Relaxed structures: In2Ga2S2TeSe

In In2Ga2S2TeSe, every In atom was replaced by Na, K, Ag or Tl. Each began in the structure of In2Ga2S2TeSe, and the atoms and the lattice relaxed within its symmetry.

In2Ga2S2TeSe (Pm), relaxed in PBEsol0 (our DFT code):
{"group": "Pm", "cell": {"a": 4.909, "b": 3.936, "c": 10.297, "beta": 90.94}, "sites": [["Ga", "1a", 0.6707, 0, 0.1233], ["Ga", "1b", 0.355, 0.5, 0.6273], ["In", "1a", 0.8765, 0, 0.8865], ["In", "1b", 0.1207, 0.5, 0.3967], ["S", "1a", 0.8143, 0, 0.3385], ["S", "1b", 0.1826, 0.5, 0.8323], ["Se", "1a", 0.6588, 0, 0.6505], ["Te", "1b", 0.3213, 0.5, 0.1448]]}

In2Ga2S2TeSe (Pm), relaxed in LDA (CP2K):
{"group": "Pm", "cell": {"a": 4.646, "b": 3.945, "c": 10.358, "beta": 90.52}, "sites": [["Ga", "1a", 0.6697, 0, 0.1237], ["Ga", "1b", 0.361, 0.5, 0.6266], ["In", "1a", 0.8732, 0, 0.8855], ["In", "1b", 0.1173, 0.5, 0.3986], ["S", "1a", 0.785, 0, 0.3431], ["S", "1b", 0.2113, 0.5, 0.8371], ["Se", "1a", 0.6864, 0, 0.6439], ["Te", "1b", 0.2963, 0.5, 0.1415]]}

Na2Ga2S2TeSe (Pm), unstable to distortion according to a learned potential, relaxed in r2SCAN (GPAW):
{"group": "Pm", "cell": {"a": 4.164, "b": 3.887, "c": 13.735, "beta": 90.34}, "sites": [["Ga", "1a", 0.7424, 0, 0.1962], ["Ga", "1b", 0.2689, 0.5, 0.6838], ["Na", "1a", 0.6132, 0, 0.8683], ["Na", "1b", 0.397, 0.5, 0.3814], ["S", "1a", 0.9048, 0, 0.3457], ["S", "1b", 0.1023, 0.5, 0.8321], ["Se", "1a", 0.4402, 0, 0.5965], ["Te", "1b", 0.5312, 0.5, 0.096]]}

Na2Ga2S2TeSe (Pm), unstable to distortion according to a learned potential, relaxed in PBEsol0 (our DFT code):
{"group": "Pm", "cell": {"a": 4.096, "b": 3.846, "c": 13.61, "beta": 90.42}, "sites": [["Ga", "1a", 0.7373, 0, 0.1956], ["Ga", "1b", 0.2766, 0.5, 0.6842], ["Na", "1a", 0.614, 0, 0.8704], ["Na", "1b", 0.4, 0.5, 0.3818], ["S", "1a", 0.9078, 0, 0.3437], ["S", "1b", 0.1025, 0.5, 0.8312], ["Se", "1a", 0.449, 0, 0.5969], ["Te", "1b", 0.5129, 0.5, 0.096]]}

K2Ga2S2TeSe (Pm), relaxed in r2SCAN (GPAW):
{"group": "Pm", "cell": {"a": 4.511, "b": 3.969, "c": 14.462, "beta": 94.26}, "sites": [["Ga", "1a", 0.5941, 0, 0.1908], ["Ga", "1b", 0.3804, 0.5, 0.682], ["K", "1a", 0.7776, 0, 0.8917], ["K", "1b", 0.2918, 0.5, 0.3966], ["S", "1a", 0.7826, 0, 0.3308], ["S", "1b", 0.2552, 0.5, 0.8219], ["Se", "1a", 0.4995, 0, 0.5963], ["Te", "1b", 0.4188, 0.5, 0.0899]]}

K2Ga2S2TeSe (Pm), relaxed in PBEsol0 (our DFT code):
{"group": "Pm", "cell": {"a": 4.465, "b": 3.923, "c": 14.373, "beta": 93.42}, "sites": [["Ga", "1a", 0.5951, 0, 0.1908], ["Ga", "1b", 0.3848, 0.5, 0.6828], ["K", "1a", 0.7824, 0, 0.8919], ["K", "1b", 0.2796, 0.5, 0.3964], ["S", "1a", 0.7732, 0, 0.33], ["S", "1b", 0.2637, 0.5, 0.8225], ["Se", "1a", 0.4992, 0, 0.5961], ["Te", "1b", 0.422, 0.5, 0.0896]]}

Tl2Ga2S2TeSe (Pm), unstable to distortion according to a learned potential, relaxed in r2SCAN (GPAW) (doubtful: it relaxed to a cell whose proportions differ from the given one's by over 8%):
{"group": "Pm", "cell": {"a": 4.991, "b": 4.036, "c": 10.604, "beta": 90.76}, "sites": [["Ga", "1a", 0.6437, 0, 0.1333], ["Ga", "1b", 0.3788, 0.5, 0.6352], ["S", "1a", 0.8167, 0, 0.3324], ["S", "1b", 0.1823, 0.5, 0.8255], ["Se", "1a", 0.6694, 0, 0.6409], ["Te", "1b", 0.3091, 0.5, 0.1366], ["Tl", "1a", 0.8476, 0, 0.8933], ["Tl", "1b", 0.1523, 0.5, 0.4027]]}

Tl2Ga2S2TeSe (Pm), unstable to distortion according to a learned potential, relaxed in PBEsol0 (our DFT code):
{"group": "Pm", "cell": {"a": 4.827, "b": 3.989, "c": 10.447, "beta": 90.71}, "sites": [["Ga", "1a", 0.6456, 0, 0.1316], ["Ga", "1b", 0.3794, 0.5, 0.6339], ["S", "1a", 0.8053, 0, 0.335], ["S", "1b", 0.1939, 0.5, 0.8288], ["Se", "1a", 0.6798, 0, 0.6406], ["Te", "1b", 0.2981, 0.5, 0.1364], ["Tl", "1a", 0.8502, 0, 0.8921], ["Tl", "1b", 0.1478, 0.5, 0.4017]]}

Tl2Ga2S2TeSe (Pm), unstable to distortion according to a learned potential, relaxed in LDA (CP2K):
{"group": "Pm", "cell": {"a": 4.534, "b": 4.01, "c": 10.554, "beta": 90.23}, "sites": [["Ga", "1a", 0.6404, 0, 0.1339], ["Ga", "1b", 0.3918, 0.5, 0.6336], ["S", "1a", 0.7702, 0, 0.3418], ["S", "1b", 0.2273, 0.5, 0.8343], ["Se", "1a", 0.7148, 0, 0.633], ["Te", "1b", 0.2667, 0.5, 0.1316], ["Tl", "1a", 0.835, 0, 0.8898], ["Tl", "1b", 0.1539, 0.5, 0.402]]}

Na2Ga2S2TeSe (Pm), held on the lattice of In2Ga2S2TeSe, relaxed in PBEsol (our DFT code):
{"group": "Pm", "cell": {"a": 4.688, "b": 3.973, "c": 10.429, "beta": 90.71}, "sites": [["Ga", "1a", 0.2702, 0, 0.1855], ["Ga", "1b", 0.7325, 0.5, 0.6713], ["Na", "1a", 0.1052, 0, 0.8646], ["Na", "1b", 0.929, 0.5, 0.3817], ["S", "1a", 0.4949, 0, 0.3629], ["S", "1b", 0.499, 0.5, 0.8433], ["Se", "1a", 0.9812, 0, 0.5985], ["Te", "1b", 0.9879, 0.5, 0.092]]}

Na2Ga2S2TeSe (Pm), held on the lattice of In2Ga2S2TeSe, relaxed in r2SCAN (GPAW):
{"group": "Pm", "cell": {"a": 5.199, "b": 3.977, "c": 10.343, "beta": 91.07}, "sites": [["Ga", "1a", 0.2572, 0, 0.1921], ["Ga", "1b", 0.7488, 0.5, 0.6779], ["Na", "1a", 0.1836, 0, 0.8558], ["Na", "1b", 0.8319, 0.5, 0.3715], ["S", "1a", 0.4745, 0, 0.3677], ["S", "1b", 0.5226, 0.5, 0.846], ["Se", "1a", 0.9657, 0, 0.5985], ["Te", "1b", 0.0157, 0.5, 0.0904]]}

Na2Ga2S2TeSe (Pm), held on the lattice of In2Ga2S2TeSe, relaxed in PBEsol0 (our DFT code):
{"group": "Pm", "cell": {"a": 4.914, "b": 3.936, "c": 10.295, "beta": 90.96}, "sites": [["Ga", "1a", 0.2633, 0, 0.1895], ["Ga", "1b", 0.7426, 0.5, 0.6753], ["Na", "1a", 0.1535, 0, 0.8602], ["Na", "1b", 0.8691, 0.5, 0.3758], ["S", "1a", 0.4816, 0, 0.3658], ["S", "1b", 0.514, 0.5, 0.8445], ["Se", "1a", 0.9709, 0, 0.5984], ["Te", "1b", 0.005, 0.5, 0.0906]]}
